Relaxed structures: MnS

In MnS, every S atom was replaced by O or Se. Each began in the structure of MnS, and the atoms and the lattice relaxed within its symmetry.

MnSe (Fm-3m), spin-polarized, not the ground state, relaxed in PBE (Quantum ESPRESSO):
{"group": "Fm-3m", "cell": {"a": 5.392}, "sites": [["Mn", "4a", 0, 0, 0], ["Se", "4b", 0, 0, 0.5]]}

MnSe (Fm-3m), held on the lattice of MnS, spin-polarized, relaxed in PBE (Quantum ESPRESSO):
{"group": "Fm-3m", "cell": {"a": 5.108}, "sites": [["Mn", "4a", 0, 0, 0], ["Se", "4b", 0, 0, 0.5]]}
